Relaxed structures: C5H6N2O5

Hydrostatic pressure was applied to C5H6N2O5. The atoms and the lattice relaxed at each pressure.

C5H6N2O5 (P-1), relaxed in rVV10:
{"group": "P-1", "cell": {"a": 5.833, "b": 6.668, "c": 9.47, "alpha": 75.43, "beta": 72.97, "gamma": 71.11}, "sites": [["C", "2i", 0.0634, 0.1743, 0.7923], ["C", "2i", 0.2868, 0.156, 0.2023], ["C", "2i", 0.3264, 0.289, 0.5486], ["C", "2i", 0.4588, 0.86, 0.4024], ["C", "2i", 0.4928, 0.9857, 0.2636], ["H", "2i", 0.0605, 0.5996, 0.3813], ["H", "2i", 0.0687, 0.7057, 0.7596], ["H", "2i", 0.2539, 0.9349, 0.9364], ["H", "2i", 0.2747, 0.872, 0.476], ["H", "2i", 0.2951, 0.4669, 0.9125], ["H", "2i", 0.4378, 0.5403, 0.7424], ["N", "2i", 0.0993, 0.2903, 0.6481], ["N", "2i", 0.276, 0.0309, 0.8305], ["O", "2i", 0.0628, 0.1728, 0.2926], ["O", "2i", 0.1466, 0.8025, 0.1225], ["O", "2i", 0.2752, 0.5323, 0.81], ["O", "2i", 0.3317, 0.4124, 0.4233], ["O", "2i", 0.3352, 0.2671, 0.0782]]}

C5H6N2O5 (P-1), relaxed in HSE06+D3(BJ):
{"group": "P-1", "cell": {"a": 5.903, "b": 6.907, "c": 9.611, "alpha": 94.77, "beta": 107.77, "gamma": 110.76}, "sites": [["C", "2i", 0.1273, 0.2868, 0.4497], ["C", "2i", 0.1366, 0.864, 0.5998], ["C", "2i", 0.1431, 0.1688, 0.2083], ["C", "2i", 0.2419, 0.9886, 0.7383], ["C", "2i", 0.4877, 0.8424, 0.1988], ["H", "2i", 0.1679, 0.4591, 0.7329], ["H", "2i", 0.1773, 0.7052, 0.2408], ["H", "2i", 0.1924, 0.0673, 0.9373], ["H", "2i", 0.202, 0.5415, 0.9005], ["H", "2i", 0.2464, 0.8764, 0.5272], ["H", "2i", 0.4396, 0.3977, 0.3807], ["N", "2i", 0.1071, 0.9729, 0.8312], ["N", "2i", 0.2514, 0.2877, 0.351], ["O", "2i", 0.0776, 0.4686, 0.8009], ["O", "2i", 0.2465, 0.4108, 0.5735], ["O", "2i", 0.2672, 0.1894, 0.1257], ["O", "2i", 0.3594, 0.8271, 0.2884], ["O", "2i", 0.4096, 0.7337, 0.0749]]}

C5H6N2O5 (P-1), at 1 GPa, relaxed in rVV10:
{"group": "P-1", "cell": {"a": 5.78, "b": 6.481, "c": 9.203, "alpha": 78.11, "beta": 73.22, "gamma": 71.26}, "sites": [["C", "2i", 0.0623, 0.1805, 0.7941], ["C", "2i", 0.2817, 0.1544, 0.2052], ["C", "2i", 0.3287, 0.2925, 0.5484], ["C", "2i", 0.454, 0.8558, 0.4034], ["C", "2i", 0.4892, 0.9819, 0.2646], ["H", "2i", 0.0629, 0.5959, 0.3806], ["H", "2i", 0.0761, 0.707, 0.7591], ["H", "2i", 0.2542, 0.9369, 0.9359], ["H", "2i", 0.2675, 0.8684, 0.478], ["H", "2i", 0.2885, 0.4772, 0.9238], ["H", "2i", 0.4428, 0.5402, 0.7523], ["N", "2i", 0.0989, 0.2946, 0.6488], ["N", "2i", 0.2768, 0.0354, 0.8307], ["O", "2i", 0.0542, 0.1738, 0.2965], ["O", "2i", 0.1506, 0.794, 0.1187], ["O", "2i", 0.2757, 0.5387, 0.8185], ["O", "2i", 0.3316, 0.2658, 0.0811], ["O", "2i", 0.3343, 0.4141, 0.4222]]}

C5H6N2O5 (P-1), at 1 GPa, relaxed in HSE06+D3(BJ):
{"group": "P-1", "cell": {"a": 5.777, "b": 6.613, "c": 9.323, "alpha": 75.45, "beta": 72.89, "gamma": 70.62}, "sites": [["C", "2i", 0.0641, 0.1745, 0.793], ["C", "2i", 0.2842, 0.1571, 0.202], ["C", "2i", 0.3252, 0.29, 0.5491], ["C", "2i", 0.4577, 0.8601, 0.4022], ["C", "2i", 0.4925, 0.9854, 0.2634], ["H", "2i", 0.0615, 0.5987, 0.3805], ["H", "2i", 0.0714, 0.7052, 0.7598], ["H", "2i", 0.2551, 0.934, 0.937], ["H", "2i", 0.2726, 0.8728, 0.4761], ["H", "2i", 0.2965, 0.4667, 0.9123], ["H", "2i", 0.44, 0.5405, 0.7424], ["N", "2i", 0.0993, 0.2913, 0.6489], ["N", "2i", 0.2766, 0.031, 0.8311], ["O", "2i", 0.0619, 0.1739, 0.2917], ["O", "2i", 0.1455, 0.8023, 0.1222], ["O", "2i", 0.2772, 0.5365, 0.8102], ["O", "2i", 0.3297, 0.4129, 0.4242], ["O", "2i", 0.3332, 0.2675, 0.0783]]}

C5H6N2O5 (P-1), at 2 GPa, relaxed in rVV10:
{"group": "P-1", "cell": {"a": 5.705, "b": 6.369, "c": 9.062, "alpha": 79.72, "beta": 73.56, "gamma": 71.57}, "sites": [["C", "2i", 0.0609, 0.1831, 0.7948], ["C", "2i", 0.2764, 0.1553, 0.2075], ["C", "2i", 0.3306, 0.2937, 0.5485], ["C", "2i", 0.4496, 0.8545, 0.4037], ["C", "2i", 0.4857, 0.9808, 0.2652], ["H", "2i", 0.0657, 0.5942, 0.3805], ["H", "2i", 0.0847, 0.7047, 0.7585], ["H", "2i", 0.2549, 0.9377, 0.9357], ["H", "2i", 0.261, 0.8678, 0.4789], ["H", "2i", 0.2833, 0.4836, 0.9314], ["H", "2i", 0.4485, 0.5373, 0.7602], ["N", "2i", 0.0979, 0.2961, 0.6491], ["N", "2i", 0.2775, 0.0372, 0.8308], ["O", "2i", 0.0457, 0.1763, 0.299], ["O", "2i", 0.1548, 0.79, 0.1169], ["O", "2i", 0.2773, 0.5386, 0.8236], ["O", "2i", 0.3275, 0.2678, 0.084], ["O", "2i", 0.3366, 0.4143, 0.4219]]}

C5H6N2O5 (P-1), at 2 GPa, relaxed in HSE06+D3(BJ):
{"group": "P-1", "cell": {"a": 5.713, "b": 6.457, "c": 9.115, "alpha": 77.52, "beta": 73.15, "gamma": 70.9}, "sites": [["C", "2i", 0.0629, 0.1776, 0.7938], ["C", "2i", 0.2794, 0.1575, 0.2048], ["C", "2i", 0.3274, 0.292, 0.5486], ["C", "2i", 0.453, 0.8578, 0.4035], ["C", "2i", 0.4891, 0.9837, 0.2646], ["H", "2i", 0.0638, 0.5969, 0.3805], ["H", "2i", 0.0786, 0.7035, 0.7595], ["H", "2i", 0.2555, 0.9345, 0.9365], ["H", "2i", 0.2657, 0.8708, 0.4781], ["H", "2i", 0.2923, 0.4716, 0.9208], ["H", "2i", 0.4442, 0.5381, 0.7495], ["N", "2i", 0.0988, 0.2932, 0.6489], ["N", "2i", 0.2773, 0.033, 0.8309], ["O", "2i", 0.0538, 0.1764, 0.2949], ["O", "2i", 0.1495, 0.7975, 0.1199], ["O", "2i", 0.278, 0.5381, 0.8166], ["O", "2i", 0.3303, 0.2685, 0.0812], ["O", "2i", 0.3321, 0.4143, 0.4232]]}

C5H6N2O5 (P-1), at 3 GPa, relaxed in rVV10:
{"group": "P-1", "cell": {"a": 5.639, "b": 6.28, "c": 8.98, "alpha": 80.65, "beta": 73.83, "gamma": 72.0}, "sites": [["C", "2i", 0.0596, 0.1846, 0.7951], ["C", "2i", 0.2735, 0.1561, 0.2083], ["C", "2i", 0.3319, 0.2945, 0.5486], ["C", "2i", 0.4466, 0.8539, 0.4039], ["C", "2i", 0.4837, 0.9804, 0.2653], ["H", "2i", 0.0678, 0.5928, 0.3806], ["H", "2i", 0.0893, 0.7023, 0.7587], ["H", "2i", 0.2545, 0.9378, 0.936], ["H", "2i", 0.2563, 0.8677, 0.4795], ["H", "2i", 0.2844, 0.4845, 0.9348], ["H", "2i", 0.4519, 0.5366, 0.7627], ["N", "2i", 0.0971, 0.2969, 0.6491], ["N", "2i", 0.2773, 0.038, 0.8312], ["O", "2i", 0.0407, 0.1791, 0.3004], ["O", "2i", 0.1584, 0.7877, 0.116], ["O", "2i", 0.279, 0.539, 0.8264], ["O", "2i", 0.3258, 0.2686, 0.0845], ["O", "2i", 0.3382, 0.4147, 0.4215]]}

C5H6N2O5 (P-1), at 3 GPa, relaxed in HSE06+D3(BJ):
{"group": "P-1", "cell": {"a": 5.642, "b": 6.344, "c": 8.984, "alpha": 78.99, "beta": 73.48, "gamma": 71.31}, "sites": [["C", "2i", 0.0615, 0.1798, 0.7943], ["C", "2i", 0.275, 0.1586, 0.207], ["C", "2i", 0.3291, 0.2927, 0.5483], ["C", "2i", 0.4491, 0.8567, 0.4041], ["C", "2i", 0.4861, 0.983, 0.2653], ["H", "2i", 0.0663, 0.5958, 0.3806], ["H", "2i", 0.0859, 0.7013, 0.7593], ["H", "2i", 0.2558, 0.9349, 0.9363], ["H", "2i", 0.2599, 0.8704, 0.4795], ["H", "2i", 0.2868, 0.4776, 0.9278], ["H", "2i", 0.4483, 0.5357, 0.7565], ["N", "2i", 0.0979, 0.294, 0.6488], ["N", "2i", 0.2777, 0.0344, 0.8308], ["O", "2i", 0.0463, 0.1783, 0.297], ["O", "2i", 0.1535, 0.7941, 0.1183], ["O", "2i", 0.2785, 0.5368, 0.8211], ["O", "2i", 0.3275, 0.2716, 0.0843], ["O", "2i", 0.3343, 0.4144, 0.4225]]}
